Computed properties of TiInSn (Cmcm)

TiInSn was derived from ZrInSn (Cmcm) by replacing Zr by Ti.

VASP relaxed the cell in r2SCAN, with PBE PAW potentials (Ti_sv, In_d, Sn_d), a 450 eV cutoff, Gaussian smearing of 0.1 eV. A copy was also relaxed with PBEsol (VASP) and the machine-learned potential PET-MAD-S 1.6.

Computing times, on virtual CPUs of a shared AMD EPYC server
Method | k-points | One run
r2SCAN (VASP) | 9×9×9 | not given
r2SCAN (GPAW) | 9×9×9 | 7.8 min on 8 CPUs
PBEsol (VASP) | 9×9×9 | not given
PET-MAD-S 1.6 | n/a | under 1 s on 1 CPU
PBEsol+DMFT (w2dynamics) | 10×8×10 | not given
One run is the wall time to compute the 6-atom cell from scratch, at fixed geometry with those k-points, plus any analysis of its bands, orbitals and charges, which differs between methods. DMFT's k-points and times are for primitive cells, which can have fewer atoms, and one run covers its bands and all the iterations of its loop.

The density of states is a broadened average over interpolated bands, and can be 20% or more from the value at the Fermi level itself.

Property | r2SCAN | PBEsol | PET-MAD-S 1.6
Formation energy (eV/atom) | −0.181 | −0.221 | −0.171
Volume per atom (Å³) | 20.75 | 20.21 | 20.73
Bulk modulus (GPa) | n/a | n/a | 81
Density of states at E_F (states/eV per atom) | 0.54 | 0.62 | n/a

It has no band gap in r2SCAN, and the states at the Fermi level are mainly Ti d. Dynamical mean-field theory (PBEsol+DMFT in w2dynamics; U = 3.7 eV and J = 0.57 eV on Ti d) describes the paramagnet at 600 K. Such results depend on U and J. The paramagnet is a Fermi liquid. It has a mass enhancement of 1.2 and no large unscreened d moment.

At 0 K, PET-MAD-S 1.6 finds no imaginary vibration in a supercell of 12 atoms.

data_TiInSn
_symmetry_space_group_name_H-M 'Cmcm'
_symmetry_Int_Tables_number 63
_cell_length_a 4.074
_cell_length_b 14.91
_cell_length_c 4.099
_cell_angle_alpha 90
_cell_angle_beta 90
_cell_angle_gamma 90
loop_
_atom_site_label
_atom_site_fract_x
_atom_site_fract_y
_atom_site_fract_z
Ti1 0 0.0887 0.75
In1 0 0.2464 0.25
Sn1 0 0.572 0.25